Computed properties of MgZrS2 (P63/mmc)

This crystal was built from MgZrSe2 (P63/mmc) by replacing Se by S.

r2SCAN: meta-GGA DFT (VASP), gave the structure
G0W0@r2SCAN: many-body GW (VASP), at the r2SCAN geometry
PBEsol: plane-wave DFT (Quantum ESPRESSO), relaxed for itself

Computing times, on virtual CPUs of a shared Intel Xeon server
Method | k-points | One run
r2SCAN (VASP) | 8×8×2 | not given
PBEsol (Quantum ESPRESSO) | 8×8×2 | 2.1 min on 1 CPU
SCAN (VASP) | 8×8×2 | not given
HSE06 (VASP) | 6×6×2 | not given
G0W0@r2SCAN (VASP) | 6×6×2 | not given
QSGW (VASP) | 3×3×1 | not given
One run is the wall time to compute the 8-atom cell from scratch, at fixed geometry with those k-points, plus any analysis of its bands, orbitals and charges, which differs between methods. Semilocal runs correct the energies, forces and stresses of HSE06 (VASP) for a coarse k-mesh, and a single run's time leaves them out.

The G0W0@r2SCAN gap is rough, as its basis and k-mesh aren't fully converged. The formation energy's elemental references include the S8 molecule.

The crystal is hexagonal (P63/mmc). Its primitive cell in extended XYZ format, in Å:
8
Lattice="3.5608 0 0 -1.7804 3.0838 0 0 0 12.8606" pbc="T T T"
Mg 0 0 0
Mg 0 0 6.43
S 0 2.056 1.539
S 1.78 1.028 11.322
S 1.78 1.028 7.969
S 0 2.056 4.892
Zr 0 0 3.215
Zr 0 0 9.645

At 0 K, PBEsol finds no imaginary vibration at the zone centre.

Band gap (eV): r2SCAN gives 0.57, G0W0@r2SCAN gives 0.86, PBEsol gives 0.36
Formation energy (eV/atom): r2SCAN gives −1.705, PBEsol gives −1.587
Volume per atom (Å³): r2SCAN gives 17.65, PBEsol gives 17.26
Bulk modulus (GPa): r2SCAN gives 109, PBEsol gives 109
Harmonic-mean electron mass (m_e): r2SCAN gives 0.567
Harmonic-mean hole mass (m_e): r2SCAN gives 0.41

In r2SCAN the gap is indirect; the valence edge is mainly Zr d; the conduction edge is mainly Zr d. QSGW tends to overestimate gaps. The self-consistent QSGW in the program VASP gives a band gap of 0.99 eV. Local-orbital vdW-DF2 in the program SIESTA disagrees on the volume per atom, giving 19.19 Å³.